Crystal record: Cs4PCl (P-6m2)

The starting structure is that of Cs2S (P6_3/mmc), with S replaced by equal parts of P and Cl in one ordered arrangement.

Method
PBEsol: plane-wave DFT (GPAW), gave the structure
G0W0@PBE: many-body GW (ABINIT), at the PBEsol geometry
PET-MAD-S 1.6: machine-learned potential, relaxed for itself

Computing times, on virtual CPUs of a shared server
Method | k-points | One run
PBEsol (GPAW) | 7×7×5 | 1.7 min on 2 CPUs
r2SCAN (VASP) | 7×7×5 | not given
HSE06 (PySCF) | 4×4×3 | not given
G0W0@PBE (ABINIT) | 3×3×2 | not given
PET-MAD-S 1.6 | n/a | under 1 s on 1 CPU
One run is the wall time to compute the 6-atom cell from scratch, at fixed geometry with those k-points, plus any analysis of its bands, orbitals and charges, which differs between methods.

A machine-learned potential finds that this structure, once disturbed, distorts and gains at least 73 meV per atom. The G0W0@PBE gap is rough, as its k-mesh is coarse. The formation energy's elemental references include orthorhombic P.

Structure
The crystal is hexagonal (P-6m2). Its primitive cell in fractional coordinates:
a, b, c = 5.894, 5.894, 7.745 Å; α, β, γ = 90°, 90°, 120°
P 0.3333 0.6667 0.5
Cl 0 0 0
Cs 0.6667 0.3333 0.2661
Cs 0.6667 0.3333 0.7339
Cs 0.3333 0.6667 0
Cs 0 0 0.5

Properties
Property | Method and value
Band gap (eV) | PBEsol gives 0.30, G0W0@PBE gives 1.10
Formation energy (eV/atom) | PBEsol gives −0.748, PET-MAD-S 1.6 gives −0.896
Volume per atom (Å³) | PBEsol gives 38.83, PET-MAD-S 1.6 gives 40.28
Bulk modulus (GPa) | PET-MAD-S 1.6 gives 13
Harmonic-mean electron mass (m_e) | PBEsol gives 0.246

In PBEsol the gap is indirect; the valence edge is mainly P p. Local-orbital PBE in the program CP2K disagrees on the volume per atom, giving 45.37 Å³.

Stability
At 0 K, local-orbital PBE in the program CP2K finds it unstable, with imaginary vibration at the zone centre (down to 32i cm⁻¹).